Monoclinic Ni2Ag5 from first principles

Ni2Ag5 was derived from Pt2Ag5 (C2/m) by replacing Pt by Ni.

The DFT code relaxed the cell in r2SCAN, with the DFT code's soft PAW datasets, plane waves to 500 eV, Gaussian smearing of 0.1 eV. A copy was also relaxed with the hybrid HSE06, PBEsol and the hybrid HSEsol+SOC.

Computing times, on virtual CPUs of a shared AMD EPYC server
Method | k-points | One run
r2SCAN | 9×9×6 | 95 s on 1 CPU
PBEsol | 9×9×6 | 56 s on 1 CPU
r2SCAN+rVV10 | 9×9×6 | 61 s on 1 CPU
HSE06 | 7×7×5 | 2 min on 4 CPUs
HSEsol+SOC | 7×7×5 | 2.6 min on 16 CPUs
One run is the wall time to compute the 7-atom cell from scratch, at fixed geometry with those k-points, plus any analysis of its bands, orbitals and charges, which differs between methods.

The properties listed below are for a state with no moment on Ni. HSE06 tends to make a metal's bands too wide and its moments too large, so a GGA is often nearer to measurement. HSEsol+SOC tends to make a metal's bands too wide and its moments too large, so a GGA is often nearer to measurement. HSEsol is HSE06's screened hybrid on PBEsol in place of PBE. The density of states is a broadened average over interpolated bands, and can be 20% or more from the value at the Fermi level itself.

data_Ni2Ag5
_symmetry_space_group_name_H-M 'C2/m'
_symmetry_Int_Tables_number 12
_cell_length_a 8.911
_cell_length_b 3.863
_cell_length_c 6.276
_cell_angle_alpha 90
_cell_angle_beta 97.8
_cell_angle_gamma 90
loop_
_atom_site_label
_atom_site_fract_x
_atom_site_fract_y
_atom_site_fract_z
Ag1 0 0 0
Ag2 0.146 0 0.4233
Ag3 0.4252 0 0.2745
Ni1 0.7209 0 0.1218

At 0 K, r2SCAN finds no imaginary vibration at the zone centre. In r2SCAN it is unstable against its elements.

Property | Method and value
Formation energy (eV/atom) | r2SCAN gives 0.220, HSE06 gives 0.244, PBEsol gives 0.181
Volume per atom (Å³) | r2SCAN gives 15.29, HSE06 gives 15.56, PBEsol gives 14.84, HSEsol+SOC gives 14.86
Bulk modulus (GPa) | PBEsol gives 139
Density of states at E_F (states/eV per atom) | r2SCAN gives 0.58, HSE06 gives 0.30, PBEsol gives 0.59, HSEsol+SOC gives 0.30
Shear modulus (GPa) | PBEsol gives 39
Debye temperature from elasticity (K) | PBEsol gives 264
Highest phonon at Γ (cm⁻¹) | r2SCAN gives 195, PBEsol gives 203

It has no band gap in r2SCAN, and the states at the Fermi level are mainly Ni d. It has none in HSE06 or HSEsol+SOC either.